Relaxed structures: MgHfO3

In MgHfO3, every Hf atom was replaced by Ti or Zr. Each began in the structure of MgHfO3, and the atoms and the lattice relaxed within its symmetry.

MgTiO3 (R3c), held on the lattice of MgHfO3, relaxed in PBE (VASP):
{"group": "R3c", "cell": {"a": 5.294, "c": 14.305}, "sites": [["Mg", "6a", 0, 0, 0.3558], ["O", "18b", 0.0067, 0.3774, 0.4183], ["Ti", "6a", 0, 0, 0.1393]]}
